Computed properties of Cd4ZnGa (P4/mmm)

This crystal was built from Mg4ZnGa (P4/mmm) by replacing Mg by Cd.

Method
Structure relaxed by r2SCAN in our DFT code. Relaxed separately: the hybrid HSE06 (our DFT code).

Computing times, on virtual CPUs of a shared AMD EPYC server
Method | k-points | One run
r2SCAN (our DFT code) | 11×11×3 | 28 s on 1 CPU
r2SCAN (our DFT code, second run) | 11×11×3 | 23 s on 1 CPU
TM (VASP) | 11×11×3 | not given
HSE06 (our DFT code) | 9×9×3 | 29 s on 4 CPUs
HSE12+SOC (our DFT code) | 9×9×3 | 64 s on 16 CPUs
One run is the wall time to compute the 6-atom cell from scratch, at fixed geometry with those k-points, plus any analysis of its bands, orbitals and charges, which differs between methods.

The plasma energy is the unscreened one, from the bands' slopes on the Fermi surface, which was sampled on a fine grid of its own, and not on the k-mesh. It is not the plasmon's energy, which is shifted by transitions between bands. Among metals that have been measured, Drude fits to optical data mostly come within 10% of such values for simple and noble metals. They are up to about 40% lower for transition metals and their compounds, and lower still for strongly correlated ones. The mean over directions is a root mean square. The product ρλ of resistivity and mean free path follows from the Fermi surface alone, which was sampled on a fine grid of its own, and not on the k-mesh. It assumes one mean free path λ for all electrons, and gives neither ρ nor λ by itself. The smaller it is, the less resistivity a thin film's or wire's surfaces add. As a guide to real films it is rough: among metals that have been measured, fits to resistivity against thickness match it for some, and are larger for most, at times tenfold. The mean over directions is a harmonic one. HSE06 tends to make a metal's bands too wide and its moments too large, so a GGA is often nearer to measurement.

Structure
The crystal is tetragonal (P4/mmm). Its primitive cell in JSON:
{"lattice_angstrom": [[3.0538, 0.0, 0.0], [0.0, 3.0538, 0.0], [0.0, 0.0, 12.8876]], "species": ["Cd", "Cd", "Cd", "Cd", "Zn", "Ga"], "fractional": [[0.0, 0.0, 0.3292], [0.0, 0.0, 0.6708], [0.5, 0.5, 0.1506], [0.5, 0.5, 0.8494], [0.0, 0.0, 0.0], [0.5, 0.5, 0.5]]}

Stability
At 0 K, HSE06 finds no imaginary vibration at the zone centre, though the machine-learned potential SevenNet-0 finds a vibration that is very soft or unstable. In r2SCAN it is unstable against its elements.

Properties
Method | Formation energy (eV/atom) | Volume per atom (Å³) | Drude plasma energy (mean over directions), in eV | Resistivity times mean free path, ρλ (mean over directions), in 10⁻¹⁶ Ω m²
r2SCAN | 0.086 | 20.03 | 8.97 | 8.81
HSE06 | 0.045 | 20.65 | n/a | n/a

It has no band gap in r2SCAN. It has none in HSE06 or HSE12+SOC either.